Crystal record: Ti4AgZn (P4/mmm)

The starting structure is a calculated one from the Open Quantum Materials Database.

Our DFT code relaxed the cell in r2SCAN, with our DFT code's soft PAW datasets, plane waves to 500 eV, Gaussian smearing of 0.1 eV. A copy was also relaxed with PBEsol (our DFT code).

Computing times, on virtual CPUs of a shared Intel Xeon server
Method | k-points | One run
r2SCAN (our DFT code) | 13×13×4 | 1.8 min on 1 CPU
PBEsol (our DFT code) | 13×13×4 | 69 s on 1 CPU
rMS-RPBEl (VASP) | 13×13×4 | not given
TPSS (VASP) | 13×13×4 | not given
HSE06 (our DFT code) | 11×11×3 | 87 s on 4 CPUs
One run is the wall time to compute the 6-atom cell from scratch, at fixed geometry with those k-points, plus any analysis of its bands, orbitals and charges, which differs between methods.

The plasma energy is the unscreened one, from the bands' slopes on the Fermi surface, which was sampled on a fine grid of its own, and not on the k-mesh. It is not the plasmon's energy, which is shifted by transitions between bands. Among metals that have been measured, Drude fits to optical data mostly come within 10% of such values for simple and noble metals. They are up to about 40% lower for transition metals and their compounds, and lower still for strongly correlated ones. The mean over directions is a root mean square. The resistivity is only the part that phonons cause in a perfect, ordered crystal, by the Boltzmann equation with harmonic phonons and no thermal expansion. In tests, half of 74 compounds measured 1.1 to 2 times r2SCAN's value, or 1.2 to 2.1 times PBEsol's, in part from their defects. A quarter measured more, carbides often several times as much, and a few about a third less than was computed. The mean over directions is the inverse of the mean conductivity, and is near a polycrystal's value.

Formation energy (eV/atom): r2SCAN gives −0.125, PBEsol gives −0.127
Volume per atom (Å³): r2SCAN gives 16.57, PBEsol gives 16.14
Resistivity from phonons at 300 K (mean over directions), in μΩ cm: r2SCAN gives 48.9, PBEsol gives 60.5
Drude plasma energy (mean over directions), in eV: r2SCAN gives 2.92, PBEsol gives 2.74

It has no band gap in r2SCAN, and the states at the Fermi level are mainly Ti d. It has none in HSE06 either.

At 0 K, r2SCAN finds no imaginary vibration in a supercell of 192 atoms.

The crystal is tetragonal (P4/mmm). Its primitive cell in fractional coordinates:
a, b, c = 2.982, 2.982, 11.182 Å; α, β, γ = 90°, 90°, 90°
Ti 0 0 0.3439
Ti 0 0 0.6561
Ti 0.5 0.5 0.1787
Ti 0.5 0.5 0.8213
Zn 0.5 0.5 0.5
Ag 0 0 0